Relaxed structures: AuCuSn2

Films of AuCuSn2 with (11-20) faces were cut to different thicknesses. Each has the bulk's composition, and bare surfaces. The in-plane lattice was held at the bulk's, and all atoms relaxed.

AuCuSn2 (P-3m1), relaxed in PBEsol (GPAW):
{"group": "P-3m1", "cell": {"a": 4.226, "c": 5.257}, "sites": [["Au", "1b", 0, 0, 0.5], ["Cu", "1a", 0, 0, 0], ["Sn", "2d", "1/3", "2/3", 0.228]]}
